Relaxed structures: TiHf2C2N

In TiHf2C2N, one C atom in 8 (next to 3 Hf and 3 Ti) was replaced by P or Se. All runs used one cell of 24 atoms, in which the atoms and the lattice relaxed.

TiHf2C2N (P3m1), relaxed in HSE06:
{"group": "P3m1", "cell": {"a": 3.188, "c": 7.786}, "sites": [["C", "1a", 0, 0, 0.1615], ["C", "1c", "2/3", "1/3", 0.5162], ["Hf", "1b", "1/3", "2/3", 0.3392], ["Hf", "1c", "2/3", "1/3", 0.9964], ["N", "1b", "1/3", "2/3", 0.8252], ["Ti", "1a", 0, 0, 0.6615]]}

TiHf2C2N (P3m1), relaxed in HSEsol:
{"group": "P3m1", "cell": {"a": 3.168, "c": 7.736}, "sites": [["C", "1a", 0, 0, 0.1616], ["C", "1b", "1/3", "2/3", 0.5163], ["Hf", "1b", "1/3", "2/3", 0.996], ["Hf", "1c", "2/3", "1/3", 0.3393], ["N", "1c", "2/3", "1/3", 0.8248], ["Ti", "1a", 0, 0, 0.6621]]}

P substituting for C (next to 3 Hf and 3 Ti) in TiHf2C2N (P3m1), 1 in 8, relaxed in r2SCAN:
{"group": "P3m1", "cell": {"a": 6.481, "c": 7.877}, "sites": [["C", "1c", "2/3", "1/3", 0.1594], ["C", "3d", 0.0017, 0.5009, 0.513], ["C", "3d", 0.1663, 0.3325, 0.1594], ["Hf", "1a", 0, 0, 0.9924], ["Hf", "1b", "1/3", "2/3", 0.3351], ["Hf", "3d", 0.3443, 0.1722, 0.3311], ["Hf", "3d", 0.5006, 0.0012, 0.9962], ["N", "1b", "1/3", "2/3", 0.8298], ["N", "3d", 0.3409, 0.1704, 0.8313], ["P", "1a", 0, 0, 0.5243], ["Ti", "1c", "2/3", "1/3", 0.6647], ["Ti", "3d", 0.1826, 0.3652, 0.6671]]}

P substituting for C (next to 3 Hf and 3 Ti) in TiHf2C2N (P3m1), 1 in 8, relaxed in PBEsol:
{"group": "P3m1", "cell": {"a": 6.436, "c": 7.818}, "sites": [["C", "1c", "2/3", "1/3", 0.1593], ["C", "3d", 0.0014, 0.5007, 0.5134], ["C", "3d", 0.1662, 0.3324, 0.1602], ["Hf", "1a", 0, 0, 0.9917], ["Hf", "1b", "1/3", "2/3", 0.3359], ["Hf", "3d", 0.3444, 0.1722, 0.3307], ["Hf", "3d", 0.5004, 0.0009, 0.9953], ["N", "1b", "1/3", "2/3", 0.8295], ["N", "3d", 0.3399, 0.1699, 0.8291], ["P", "1a", 0, 0, 0.5245], ["Ti", "1c", "2/3", "1/3", 0.665], ["Ti", "3d", 0.182, 0.3641, 0.6694]]}

P substituting for C (next to 3 Hf and 3 Ti) in TiHf2C2N (P3m1), 1 in 8, relaxed in HSE06:
{"group": "P3m1", "cell": {"a": 6.468, "c": 7.86}, "sites": [["C", "1c", "2/3", "1/3", 0.1594], ["C", "3d", 0.0019, 0.5009, 0.5148], ["C", "3d", 0.1662, 0.3324, 0.1593], ["Hf", "1a", 0, 0, 0.9921], ["Hf", "1b", "1/3", "2/3", 0.335], ["Hf", "3d", 0.344, 0.172, 0.3314], ["Hf", "3d", 0.5007, 0.0014, 0.9965], ["N", "1b", "1/3", "2/3", 0.8281], ["N", "3d", 0.3413, 0.1707, 0.8297], ["P", "1a", 0, 0, 0.526], ["Ti", "1c", "2/3", "1/3", 0.6651], ["Ti", "3d", 0.183, 0.366, 0.6665]]}

Se substituting for C (next to 3 Hf and 3 Ti) in TiHf2C2N (P3m1), 1 in 8, relaxed in r2SCAN:
{"group": "P3m1", "cell": {"a": 6.516, "c": 7.889}, "sites": [["C", "1c", "2/3", "1/3", 0.159], ["C", "3d", 0.1653, 0.3307, 0.1605], ["C", "3d", 0.5, 0.0001, 0.5103], ["Hf", "1a", 0, 0, 0.9897], ["Hf", "1b", "1/3", "2/3", 0.3345], ["Hf", "3d", 0.3481, 0.174, 0.3268], ["Hf", "3d", 0.5001, 0.0002, 0.9948], ["N", "1b", "1/3", "2/3", 0.8388], ["N", "3d", 0.3417, 0.1708, 0.831], ["Se", "1a", 0, 0, 0.535], ["Ti", "1c", "2/3", "1/3", 0.6636], ["Ti", "3d", 0.1914, 0.3829, 0.6697]]}

Se substituting for C (next to 3 Hf and 3 Ti) in TiHf2C2N (P3m1), 1 in 8, relaxed in PBEsol:
{"group": "P3m1", "cell": {"a": 6.468, "c": 7.83}, "sites": [["C", "1c", "2/3", "1/3", 0.1583], ["C", "3d", 0.0004, 0.5002, 0.5113], ["C", "3d", 0.1654, 0.3307, 0.1612], ["Hf", "1a", 0, 0, 0.9892], ["Hf", "1b", "1/3", "2/3", 0.3356], ["Hf", "3d", 0.0002, 0.5001, 0.9942], ["Hf", "3d", 0.348, 0.174, 0.326], ["N", "1b", "1/3", "2/3", 0.8374], ["N", "3d", 0.3399, 0.17, 0.8282], ["Se", "1a", 0, 0, 0.5339], ["Ti", "1c", "2/3", "1/3", 0.6642], ["Ti", "3d", 0.1899, 0.3798, 0.6729]]}

Se substituting for C (next to 3 Hf and 3 Ti) in TiHf2C2N (P3m1), 1 in 8, relaxed in HSE06:
{"group": "P3m1", "cell": {"a": 6.505, "c": 7.866}, "sites": [["C", "1c", "2/3", "1/3", 0.1592], ["C", "3d", 0.1653, 0.3306, 0.1604], ["C", "3d", 0.5004, 0.0008, 0.5115], ["Hf", "1a", 0, 0, 0.989], ["Hf", "1b", "1/3", "2/3", 0.3342], ["Hf", "3d", 0.3473, 0.1737, 0.3279], ["Hf", "3d", 0.5001, 0.0001, 0.9946], ["N", "1b", "1/3", "2/3", 0.8386], ["N", "3d", 0.3427, 0.1714, 0.8293], ["Se", "1a", 0, 0, 0.5383], ["Ti", "1c", "2/3", "1/3", 0.6643], ["Ti", "3d", 0.1924, 0.3847, 0.6685]]}

Se substituting for C (next to 3 Hf and 3 Ti) in TiHf2C2N (P3m1), 1 in 8, relaxed in HSEsol:
{"group": "P3m1", "cell": {"a": 6.461, "c": 7.814}, "sites": [["C", "1c", "2/3", "1/3", 0.1589], ["C", "3d", 0.1653, 0.3306, 0.1605], ["C", "3d", 0.5003, 0.0006, 0.5118], ["Hf", "1a", 0, 0, 0.9884], ["Hf", "1b", "1/3", "2/3", 0.3347], ["Hf", "3d", 0.0002, 0.5001, 0.9943], ["Hf", "3d", 0.3472, 0.1736, 0.3277], ["N", "1b", "1/3", "2/3", 0.8386], ["N", "3d", 0.3419, 0.1709, 0.8283], ["Se", "1a", 0, 0, 0.5377], ["Ti", "1c", "2/3", "1/3", 0.6646], ["Ti", "3d", 0.1918, 0.3836, 0.6697]]}
